Monoclinic Zn4SSeTe2 from first principles

Zn4SSeTe2 was modelled from Cd4SSeTe2 (Pm; itself made from Cd2SeTe by substitution) by replacing Cd by Zn.

We optimised the atoms and lattice with plane-wave PBEsol in VASP, keeping the symmetry. We then ran the hybrid HSE06@PBE (GPAW) on the result. For comparison we relaxed it with the machine-learned potential PET-OMat-S+D3(BJ).

Computing times, on virtual CPUs of a shared server
Method | k-points | One run
PBEsol (VASP) | 4×6×4 | not given
HSE06@PBE (GPAW) | 2×3×2 | 76 s on 2 CPUs
PET-OMat-S+D3(BJ) | n/a | under 1 s on 1 CPU
One run is the wall time to compute the 8-atom cell from scratch, at fixed geometry with those k-points, plus any analysis of its bands, orbitals and charges, which differs between methods.

Spin-orbit coupling is left out of the properties listed below, though the crystal holds Te. The formation energy's elemental references include the S8 molecule.

Band gap (eV): PBEsol gives 0.34, HSE06@PBE gives 1.24
Formation energy (eV/atom): PBEsol gives −0.513, PET-OMat-S+D3(BJ) gives −0.523
Volume per atom (Å³): PBEsol gives 24.29, PET-OMat-S+D3(BJ) gives 24.58
Bulk modulus (GPa): PET-OMat-S+D3(BJ) gives 54
Harmonic-mean electron mass (m_e): PBEsol gives 0.105
Harmonic-mean hole mass (m_e): PBEsol gives 0.21

In PBEsol the gap is direct; the valence edge is mainly Te p.

At 0 K, PET-OMat-S+D3(BJ) finds no imaginary vibration in a supercell of 32 atoms.

Monoclinic, Pm (No. 6), with a = 6.717 Å, b = 4.088 Å, c = 7.077 Å, β = 90.0°
S 1b (0.878, 1/2, 0.835)
Se 1a (0.876, 0, 0.333)
Zn 1b (0.532, 1/2, 0.833), 1a (0.981, 0, 0.990), 1a (0.514, 0, 0.333), 1b (0.979, 1/2, 0.511)
Te 1a (0.373, 0, 0.996), 1b (0.370, 1/2, 0.503)